Relaxed structures: RuTi

Films of RuTi with (110) faces were cut to different thicknesses. Each has the bulk's composition, and bare surfaces. The in-plane lattice was held at the bulk's, and all atoms relaxed.

The (110) surface of RuTi (Pm-3m), 4.3 Å film, relaxed in r2SCAN (VASP):
4
Lattice="3.0699 0 0 0 4.3415 0 0 0 15.1544" pbc="T T F"
Ti 0 2.171 6.532
Ru 1.535 0 6.629
Ru 1.535 2.171 8.526
Ti 0 0 8.623

The (110) surface of RuTi (Pm-3m), 4.3 Å film, relaxed in PBEsol (GPAW):
4
Lattice="3.0467 0 0 0 4.3087 0 0 0 15.1544" pbc="T T F"
Ti 0 2.154 6.534
Ru 1.523 0 6.638
Ru 1.523 2.154 8.517
Ti 0 0 8.621

The (110) surface of RuTi (Pm-3m), 8.6 Å film, relaxed in r2SCAN (VASP):
8
Lattice="3.0699 0 0 0 4.3415 0 0 0 19.4631" pbc="T T F"
Ti 0 2.171 6.478
Ru 1.535 0 6.609
Ti 0 0 8.618
Ru 1.535 2.171 8.649
Ru 1.535 0 10.814
Ti 0 2.171 10.846
Ru 1.535 2.171 12.854
Ti 0 0 12.985

The (110) surface of RuTi (Pm-3m), 12.9 Å film, relaxed in r2SCAN (VASP):
12
Lattice="3.0699 0 0 0 4.3415 0 0 0 23.7718" pbc="T T F"
Ti 0 2.171 6.442
Ru 1.535 0 6.607
Ti 0 0 8.598
Ru 1.535 2.171 8.642
Ru 1.535 0 10.811
Ti 0 2.171 10.798
Ti 0 0 12.974
Ru 1.535 2.171 12.961
Ru 1.535 0 15.13
Ti 0 2.171 15.174
Ru 1.535 2.171 17.165
Ti 0 0 17.33

The (110) surface of RuTi (Pm-3m), 17.2 Å film, relaxed in r2SCAN (VASP):
16
Lattice="3.0699 0 0 0 4.3415 0 0 0 28.0805" pbc="T T F"
Ti 0 2.171 6.416
Ru 1.535 0 6.584
Ti 0 0 8.574
Ru 1.535 2.171 8.621
Ru 1.535 0 10.794
Ti 0 2.171 10.771
Ti 0 0 12.948
Ru 1.535 2.171 12.956
Ru 1.535 0 15.125
Ti 0 2.171 15.132
Ti 0 0 17.309
Ru 1.535 2.171 17.287
Ru 1.535 0 19.46
Ti 0 2.171 19.507
Ru 1.535 2.171 21.496
Ti 0 0 21.665

The (110) surface of RuTi (Pm-3m), 17.2 Å film, relaxed in PBEsol (GPAW):
16
Lattice="3.0467 0 0 0 4.3087 0 0 0 28.0805" pbc="T T F"
Ti 0 2.154 6.471
Ru 1.523 0 6.636
Ti 0 0 8.621
Ru 1.523 2.154 8.655
Ru 1.523 0 10.816
Ti 0 2.154 10.8
Ti 0 0 12.959
Ru 1.523 2.154 12.963
Ru 1.523 0 15.118
Ti 0 2.154 15.121
Ti 0 0 17.281
Ru 1.523 2.154 17.265
Ru 1.523 0 19.425
Ti 0 2.154 19.46
Ru 1.523 2.154 21.444
Ti 0 0 21.609
